Crystal record: RhNi4Al5 (P4/mmm)

The starting structure is a calculated one from the Alexandria database (agm003644371).

Method
r2SCAN: meta-GGA DFT (our DFT code), gave the structure
PBEsol: plane-wave DFT (our DFT code), relaxed for itself

Computing times, on virtual CPUs of a shared AMD EPYC server
Method | k-points | One run
r2SCAN (our DFT code) | 10×10×2 | 30 s on 1 CPU
PBEsol (our DFT code) | 10×10×2 | 23 s on 1 CPU
LAK (VASP) | 10×10×2 | not given
HSE06 (our DFT code) | 10×10×2 | 34 s on 4 CPUs
PBEsol+DMFT (w2dynamics) | 12×12×2 | not given
One run is the wall time to compute the 10-atom cell from scratch, at fixed geometry with those k-points, plus any analysis of its bands, orbitals and charges, which differs between methods. DMFT's k-points and times are for primitive cells, which can have fewer atoms, and one run covers its bands and all the iterations of its loop.

The properties listed below are for a state with no moment on Ni. The resistivity is only the part that phonons cause in a perfect, ordered crystal, by the Boltzmann equation with harmonic phonons and no thermal expansion. In tests, half of 74 compounds measured 1.1 to 2 times r2SCAN's value, or 1.2 to 2.1 times PBEsol's, in part from their defects. A quarter measured more, carbides often several times as much, and a few about a third less than was computed. The mean over directions is the inverse of the mean conductivity, and is near a polycrystal's value.

Structure
The crystal is tetragonal (P4/mmm). Its primitive cell in extended XYZ format, in Å:
10
Lattice="2.8848 0 0 0 2.8848 0 0 0 14.4867" pbc="T T T"
Al 1.442 1.442 7.243
Al 1.442 1.442 1.554
Al 1.442 1.442 12.933
Al 1.442 1.442 4.396
Al 1.442 1.442 10.091
Ni 0 0 2.973
Ni 0 0 11.514
Ni 0 0 5.821
Ni 0 0 8.666
Rh 0 0 0

Stability
At 0 K, r2SCAN finds no imaginary vibration in a supercell of 500 atoms.

Properties
Property | r2SCAN | PBEsol
Formation energy (eV/atom) | −0.768 | −0.750
Volume per atom (Å³) | 12.06 | 12.03
Resistivity from phonons at 300 K (mean over directions), in μΩ cm | 8.24 | 8.30
Bulk modulus (GPa) | n/a | 181

It has no band gap in r2SCAN. It has none in HSE06 either. Dynamical mean-field theory (PBEsol+DMFT in w2dynamics; U = 8.5 eV and J = 0.93 eV on Ni d; U = 4.5 eV and J = 0.67 eV on Rh d) describes the paramagnet at 600 K. Such results depend on U and J. The paramagnet is a Fermi liquid. It has a mass enhancement of 1.2 and no large unscreened d moment.